Relaxed structures: Y2IrNi3

In Y2IrNi3, every Ni atom was replaced by Co, Cu or Pd. Each began in the structure of Y2IrNi3, and the atoms and the lattice relaxed within its symmetry.

Y2IrNi3 (R-3m), relaxed in PBEsol:
{"group": "R-3m", "cell": {"a": 5.015, "c": 12.745}, "sites": [["Ir", "3a", 0, 0, 0], ["Ni", "9d", 0, 0.5, 0.5], ["Y", "6c", 0, 0, 0.3764]]}

Y2IrNi3 (R-3m), relaxed in r2SCAN+rVV10:
{"group": "R-3m", "cell": {"a": 5.026, "c": 12.822}, "sites": [["Ir", "3a", 0, 0, 0], ["Ni", "9d", 0, 0.5, 0.5], ["Y", "6c", 0, 0, 0.3767]]}

Y2IrNi3 (R-3m), relaxed in HSE06:
{"group": "R-3m", "cell": {"a": 5.022, "c": 12.982}, "sites": [["Ir", "3a", 0, 0, 0], ["Ni", "9d", 0, 0.5, 0.5], ["Y", "6c", 0, 0, 0.3776]]}

Y2IrCo3 (R-3m), spin-polarized, relaxed in PBEsol (doubtful: it relaxed to a cell whose proportions differ from the given one's by over 8%):
{"group": "R-3m", "cell": {"a": 5.004, "c": 12.663}, "sites": [["Co", "9d", 0, 0.5, 0.5], ["Ir", "3a", 0, 0, 0], ["Y", "6c", 0, 0, 0.3768]]}

Y2IrCo3 (R-3m), spin-polarized, relaxed in r2SCAN+rVV10:
{"group": "R-3m", "cell": {"a": 4.955, "c": 13.582}, "sites": [["Co", "9d", 0, 0.5, 0.5], ["Ir", "3a", 0, 0, 0], ["Y", "6c", 0, 0, 0.3816]]}

Y2IrCo3 (R-3m), spin-polarized, relaxed in HSE06:
{"group": "R-3m", "cell": {"a": 4.989, "c": 14.112}, "sites": [["Co", "9d", 0, 0.5, 0.5], ["Ir", "3a", 0, 0, 0], ["Y", "6c", 0, 0, 0.3832]]}

Y2IrCu3 (R-3m), relaxed in PBEsol:
{"group": "R-3m", "cell": {"a": 5.092, "c": 13.146}, "sites": [["Cu", "9d", 0, 0.5, 0.5], ["Ir", "3a", 0, 0, 0], ["Y", "6c", 0, 0, 0.3747]]}

Y2IrCu3 (R-3m), relaxed in r2SCAN+rVV10:
{"group": "R-3m", "cell": {"a": 5.111, "c": 13.217}, "sites": [["Cu", "9d", 0, 0.5, 0.5], ["Ir", "3a", 0, 0, 0], ["Y", "6c", 0, 0, 0.3747]]}

Y2IrCu3 (R-3m), relaxed in HSE06:
{"group": "R-3m", "cell": {"a": 5.156, "c": 13.425}, "sites": [["Cu", "9d", 0, 0.5, 0.5], ["Ir", "3a", 0, 0, 0], ["Y", "6c", 0, 0, 0.3743]]}

Y2IrPd3 (R-3m), relaxed in PBEsol:
{"group": "R-3m", "cell": {"a": 5.296, "c": 13.291}, "sites": [["Ir", "3a", 0, 0, 0], ["Pd", "9d", 0, 0.5, 0.5], ["Y", "6c", 0, 0, 0.374]]}

Y2IrPd3 (R-3m), relaxed in r2SCAN+rVV10:
{"group": "R-3m", "cell": {"a": 5.31, "c": 13.384}, "sites": [["Ir", "3a", 0, 0, 0], ["Pd", "9d", 0, 0.5, 0.5], ["Y", "6c", 0, 0, 0.3741]]}

Y2IrPd3 (R-3m), relaxed in HSE06:
{"group": "R-3m", "cell": {"a": 5.332, "c": 13.417}, "sites": [["Ir", "3a", 0, 0, 0], ["Pd", "9d", 0, 0.5, 0.5], ["Y", "6c", 0, 0, 0.3739]]}

Y2IrCu3 (R-3m), held on the lattice of Y2IrNi3, relaxed in r2SCAN:
{"group": "R-3m", "cell": {"a": 5.044, "c": 12.872}, "sites": [["Cu", "9d", 0, 0.5, 0.5], ["Ir", "3a", 0, 0, 0], ["Y", "6c", 0, 0, 0.3742]]}

Y2IrCu3 (R-3m), held on the lattice of Y2IrNi3, relaxed in PBEsol:
{"group": "R-3m", "cell": {"a": 5.015, "c": 12.745}, "sites": [["Cu", "9d", 0, 0.5, 0.5], ["Ir", "3a", 0, 0, 0], ["Y", "6c", 0, 0, 0.374]]}

Y2IrCu3 (R-3m), held on the lattice of Y2IrNi3, relaxed in r2SCAN+rVV10:
{"group": "R-3m", "cell": {"a": 5.026, "c": 12.822}, "sites": [["Cu", "9d", 0, 0.5, 0.5], ["Ir", "3a", 0, 0, 0], ["Y", "6c", 0, 0, 0.3742]]}

Y2IrCu3 (R-3m), held on the lattice of Y2IrNi3, relaxed in HSE06:
{"group": "R-3m", "cell": {"a": 5.022, "c": 12.982}, "sites": [["Cu", "9d", 0, 0.5, 0.5], ["Ir", "3a", 0, 0, 0], ["Y", "6c", 0, 0, 0.3742]]}
